Relaxed structures: GeSc2TeS3

Biaxial strain was applied to GeSc2TeS3 in the (001) plane. Positive strain is tensile. Indices refer to the conventional cell of the ordered crystal (Imm2). The atoms and the rest of the lattice relaxed, so that the only stress is the imposed one.

GeSc2TeS3 (Imm2), +1.2% biaxial strain in the (001) plane, relaxed in LDA (GPAW):
{"group": "Imm2", "cell": {"a": 5.396, "b": 5.444, "c": 10.307}, "sites": [["Ge", "2a", 0, 0, 0.9778], ["S", "2a", 0, 0, 0.2589], ["S", "2a", 0, 0, 0.7455], ["S", "2b", 0, 0.5, 0.0054], ["Sc", "2a", 0, 0, 0.4919], ["Sc", "2b", 0, 0.5, 0.2449], ["Te", "2b", 0, 0.5, 0.5256]]}

GeSc2TeS3 (Imm2), +2.4% biaxial strain in the (001) plane, relaxed in LDA (GPAW):
{"group": "Imm2", "cell": {"a": 5.46, "b": 5.508, "c": 10.258}, "sites": [["Ge", "2a", 0, 0, 0.9797], ["S", "2a", 0, 0, 0.2588], ["S", "2a", 0, 0, 0.7452], ["S", "2b", 0, 0.5, 0.0047], ["Sc", "2a", 0, 0, 0.4928], ["Sc", "2b", 0, 0.5, 0.2443], ["Te", "2b", 0, 0.5, 0.5244]]}

GeSc2TeS3 (Imm2), +3.6% biaxial strain in the (001) plane, relaxed in LDA (GPAW):
{"group": "Imm2", "cell": {"a": 5.524, "b": 5.573, "c": 10.213}, "sites": [["Ge", "2a", 0, 0, 0.9814], ["S", "2a", 0, 0, 0.2587], ["S", "2a", 0, 0, 0.745], ["S", "2b", 0, 0.5, 0.004], ["Sc", "2a", 0, 0, 0.4936], ["Sc", "2b", 0, 0.5, 0.2437], ["Te", "2b", 0, 0.5, 0.5237]]}

GeSc2TeS3 (Imm2), +3.6% biaxial strain in the (001) plane, other dimensions held, relaxed in LDA (GPAW):
{"group": "Imm2", "cell": {"a": 5.524, "b": 5.573, "c": 10.36}, "sites": [["Ge", "2a", 0, 0, 0.9776], ["S", "2a", 0, 0, 0.2613], ["S", "2a", 0, 0, 0.7453], ["S", "2b", 0, 0.5, 0.0069], ["Sc", "2a", 0, 0, 0.4931], ["Sc", "2b", 0, 0.5, 0.2441], ["Te", "2b", 0, 0.5, 0.5218]]}
